Crystal record: GdYO4 (Cm)

This crystal was derived from LuYO4 (Cm) by replacing Lu by Gd.

Method
We optimised the atoms and lattice with plane-wave PBEsol in VASP, keeping the symmetry. We then ran the hybrid HSE06 (VASP) on the result. For comparison we relaxed it with the machine-learned potential MACE-MPA-0.

Computing times, on virtual CPUs of a shared Intel Xeon server
Method | k-points | One run
PBEsol (VASP) | 8×8×5 | 74 s on 8 CPUs
r2SCAN (VASP) | 8×8×5 | 5.4 min on 4 CPUs
DD-RSH-CAM (VASP) | 5×5×3 | 18 min on 16 CPUs
HSE06 (VASP) | 4×4×3 | 12 min on 12 CPUs
MACE-MPA-0 | n/a | under 1 s on 1 CPU
One run is the wall time to compute the 6-atom cell from scratch, at fixed geometry with those k-points, plus any analysis of its bands, orbitals and charges, which differs between methods. One run of DD-RSH-CAM (VASP) leaves out the run for its permittivity. Semilocal runs correct the energies, forces and stresses of HSE06 (VASP) for a coarse k-mesh, and a single run's time leaves them out.

PBEsol: The 4f electrons are frozen in the core as in Yb3+, so there are no 4f levels or moments; without U the 4f levels lie too near the Fermi level. HSE06: The 4f electrons are frozen in the core as in Yb3+, so there are no 4f levels or moments; an open 4f shell can settle in one of several states. The HSE06 k-mesh is coarse, which can put its gap about 0.05 eV off. The spins were started parallel, and another order may lie lower.

Properties
Band gap (eV): PBEsol gives 2.91, HSE06 gives 5.56
Formation energy (eV/atom): PBEsol gives −3.068, MACE-MPA-0 gives −3.091
Spin moment per atom (μB): PBEsol gives 1.17, HSE06 gives 1.17
Volume per atom (Å³): PBEsol gives 12.88, MACE-MPA-0 gives 13.52

In PBEsol the valence edge is mainly O p; the conduction edge is mainly Gd f and O p. The hybrid DD-RSH-CAM in the program VASP disagrees on the band gap, giving 7.12 eV.

Stability
At 0 K, MACE-MPA-0 finds no imaginary vibration in a supercell of 48 atoms.

Structure
The crystal is monoclinic (Cm). Its primitive cell in extended XYZ format, in Å:
6
Lattice="3.2803 -1.9131 -0.0556 3.2803 1.9131 -0.0556 -0.7012 0 6.169" pbc="T T T"
O 5.919 0 3.74
O 3.75 0 5.551
O 2.504 0 1.24
O 1.289 0 2.095
Y 3.731 0 3.272
Gd 0.086 0 0.009